Computed properties of Cd3Zn3S4Se2 (C2/m)

This crystal was modelled from Pb3Sn3S4Se2 (C2/m; itself made from PbSnS2 by substitution) by replacing Pb by Cd, then replacing Sn by Zn.

Method
HSE06: hybrid DFT (VASP), gave the structure
r2SCAN: meta-GGA DFT (VASP), relaxed for itself
MACE-MPA-0+D3(BJ): machine-learned potential, relaxed for itself

Computing times, on virtual CPUs of a shared Intel Xeon server
Method | k-points | One run
HSE06 (VASP) | 3×2×3 | 5 min on 8 CPUs
r2SCAN (VASP) | 7×4×7 | 4.4 min on 8 CPUs
LAK (VASP) | 7×4×7 | 11 min on 4 CPUs
MGGAC (VASP) | 7×4×7 | 6.7 min on 4 CPUs
N12-SX (VASP) | 4×2×4 | 7.5 min on 16 CPUs
MACE-MPA-0+D3(BJ) | n/a | 1 s on 1 CPU
One run is the wall time to compute the 12-atom cell from scratch, at fixed geometry with those k-points, plus any analysis of its bands, orbitals and charges, which differs between methods. Semilocal runs correct the energies, forces and stresses of HSE06 (VASP) for a coarse k-mesh, and a single run's time leaves them out.

A machine-learned potential finds that this structure, once disturbed, distorts and gains at least 71 meV per atom. The formation energy's elemental references include the S8 molecule. The HSE06 k-mesh is coarse, which can put its gap about 0.1 eV off.

Structure
The crystal is monoclinic (C2/m). Its primitive cell in POSCAR format:
Cd3Zn3S4Se2
1.0
3.7028 0 0
0 7.6424 0.1168
-1.8514 -1.805 8.3297
S Se Zn Cd
4 2 3 3
Direct
0.4963 0.2142 0.9925
0.1714 0.099 0.3429
0.8286 0.901 0.6571
0.5037 0.7858 0.0075
0.1569 0.5469 0.3138
0.8431 0.4531 0.6862
0 0 0
0.3573 0.7039 0.7145
0.6427 0.2961 0.2855
0.3301 0.1731 0.6602
0.6699 0.8269 0.3398
0 0.5 0

Properties
Method | Band gap (eV) | Formation energy (eV/atom) | Volume per atom (Å³) | Bulk modulus (GPa)
HSE06 | 0.88 | −0.589 | 19.71 | n/a
r2SCAN | 0.41 | −0.641 | 19.54 | n/a
MACE-MPA-0+D3(BJ) | n/a | −0.566 | 18.84 | 74

In HSE06 the gap is indirect. Local-orbital PBEsol+D3 in the program SIESTA disagrees on the band gap, giving 0.00 eV. LDA in the program GPAW disagrees on the band gap, giving 0.05 eV.

Stability
At 0 K, MACE-MPA-0+D3(BJ) finds no imaginary vibration in a supercell of 24 atoms.